Relaxed structures: Cu3Al

In Cu3Al, a fraction x of the Al atoms was replaced by In. Every composition used one cell of 12 atoms with 3 of these sites, and the atoms and the lattice relaxed.

Cu3Al (Immm), relaxed in PBEsol:
{"group": "Immm", "cell": {"a": 4.077, "b": 4.079, "c": 5.768}, "sites": [["Al", "2c", 0, 0, 0.5], ["Cu", "2a", 0, 0, 0], ["Cu", "4j", 0, 0.5, 0.25]]}

Cu9Al2In (Immm), relaxed in r2SCAN:
{"group": "Immm", "cell": {"a": 4.118, "b": 5.971, "c": 12.362}, "sites": [["Al", "4j", 0, 0.5, 0.3314], ["Cu", "2a", 0, 0, 0], ["Cu", "4h", 0, 0.2729, 0.5], ["Cu", "4i", 0, 0, 0.3379], ["Cu", "8l", 0, 0.2383, 0.1736], ["In", "2d", 0, 0.5, 0]]}

Cu9AlIn2 (Immm), relaxed in PBEsol:
{"group": "Immm", "cell": {"a": 4.143, "b": 6.076, "c": 12.473}, "sites": [["Al", "2b", 0, 0.5, 0.5], ["Cu", "2c", 0, 0, 0.5], ["Cu", "4g", 0, 0.225, 0], ["Cu", "4i", 0, 0, 0.1719], ["Cu", "8l", 0, 0.264, 0.3419], ["In", "4j", 0, 0.5, 0.1648]]}

Cu9AlIn2 (Immm), relaxed in r2SCAN:
{"group": "Immm", "cell": {"a": 4.165, "b": 6.085, "c": 12.543}, "sites": [["Al", "2b", 0, 0.5, 0.5], ["Cu", "2c", 0, 0, 0.5], ["Cu", "4g", 0, 0.225, 0], ["Cu", "4i", 0, 0, 0.1715], ["Cu", "8l", 0, 0.2641, 0.3423], ["In", "4j", 0, 0.5, 0.1651]]}

Cu3In (Immm), relaxed in PBEsol:
{"group": "Immm", "cell": {"a": 4.244, "b": 4.25, "c": 6.044}, "sites": [["Cu", "2a", 0, 0, 0], ["Cu", "4j", 0, 0.5, 0.2502], ["In", "2c", 0, 0, 0.5]]}

Cu3In (Immm), relaxed in r2SCAN:
{"group": "Immm", "cell": {"a": 4.265, "b": 4.272, "c": 6.07}, "sites": [["Cu", "2a", 0, 0, 0], ["Cu", "4j", 0, 0.5, 0.2502], ["In", "2c", 0, 0, 0.5]]}
